Relaxed structures: K4BeAs2

In K4BeAs2, one As atom in 8 was replaced by Se or Te. All runs used one cell of 28 atoms, in which the atoms and the lattice relaxed.

K4BeAs2 (R-3m), relaxed in r2SCAN:
{"group": "R-3m", "cell": {"a": 5.674, "c": 25.866}, "sites": [["As", "6c", 0, 0, 0.08], ["Be", "3a", 0, 0, 0], ["K", "6c", 0, 0, 0.2085], ["K", "6c", 0, 0, 0.3759]]}

Se substituting for As in K4BeAs2 (R-3m), 1 in 8, relaxed in r2SCAN:
{"group": "R3m", "cell": {"a": 11.464, "c": 25.96}, "sites": [["As", "3a", 0, 0, 0.9246], ["As", "9b", 0.1667, 0.3334, 0.2531], ["As", "9b", 0.1669, 0.3338, 0.4132], ["Be", "3a", 0, 0, 0.0026], ["Be", "9b", 0.0002, 0.5001, 0.9998], ["K", "3a", 0, 0, 0.2106], ["K", "3a", 0, 0, 0.376], ["K", "3a", 0, 0, 0.6214], ["K", "3a", 0, 0, 0.7923], ["K", "9b", 0.001, 0.5005, 0.2089], ["K", "9b", 0.0056, 0.5028, 0.3765], ["K", "9b", 0.1692, 0.3385, 0.9532], ["K", "9b", 0.1714, 0.3428, 0.1256], ["Se", "3a", 0, 0, 0.0819]]}

Se substituting for As in K4BeAs2 (R-3m), 1 in 8, relaxed in PBEsol:
{"group": "R3m", "cell": {"a": 11.348, "c": 25.798}, "sites": [["As", "3a", 0, 0, 0.9239], ["As", "9b", 0.0001, 0.5001, 0.9191], ["As", "9b", 0.1669, 0.3339, 0.4138], ["Be", "3a", 0, 0, 0.0026], ["Be", "9b", 0.0002, 0.5001, 0.9997], ["K", "3a", 0, 0, 0.2108], ["K", "3a", 0, 0, 0.3761], ["K", "3a", 0, 0, 0.6211], ["K", "3a", 0, 0, 0.792], ["K", "9b", 0.0009, 0.5005, 0.2091], ["K", "9b", 0.0059, 0.5029, 0.3764], ["K", "9b", 0.1692, 0.3383, 0.9536], ["K", "9b", 0.1714, 0.3427, 0.1254], ["Se", "3a", 0, 0, 0.0823]]}

Te substituting for As in K4BeAs2 (R-3m), 1 in 8, relaxed in r2SCAN:
{"group": "R3m", "cell": {"a": 11.528, "c": 26.222}, "sites": [["As", "3a", 0, 0, 0.9185], ["As", "9b", 0.001, 0.5005, 0.08], ["As", "9b", 0.1669, 0.3338, 0.2546], ["Be", "3a", 0, 0, 0.9949], ["Be", "9b", 0.0011, 0.5005, 0.0006], ["K", "3a", 0, 0, 0.2158], ["K", "3a", 0, 0, 0.3764], ["K", "3a", 0, 0, 0.6183], ["K", "3a", 0, 0, 0.7904], ["K", "9b", 0.0144, 0.5072, 0.3757], ["K", "9b", 0.1672, 0.3344, 0.5418], ["K", "9b", 0.1687, 0.3373, 0.9544], ["K", "9b", 0.1753, 0.3506, 0.1276], ["Te", "3a", 0, 0, 0.0819]]}

Te substituting for As in K4BeAs2 (R-3m), 1 in 8, relaxed in PBEsol:
{"group": "R3m", "cell": {"a": 11.409, "c": 26.049}, "sites": [["As", "3a", 0, 0, 0.9179], ["As", "9b", 0.0009, 0.5004, 0.0805], ["As", "9b", 0.1668, 0.3336, 0.2539], ["Be", "3a", 0, 0, 0.995], ["Be", "9b", 0.001, 0.5005, 0.0005], ["K", "3a", 0, 0, 0.2158], ["K", "3a", 0, 0, 0.3763], ["K", "3a", 0, 0, 0.6182], ["K", "3a", 0, 0, 0.7902], ["K", "9b", 0.0143, 0.5071, 0.3757], ["K", "9b", 0.1672, 0.3344, 0.5421], ["K", "9b", 0.1686, 0.3371, 0.9547], ["K", "9b", 0.1752, 0.3503, 0.1272], ["Te", "3a", 0, 0, 0.0824]]}
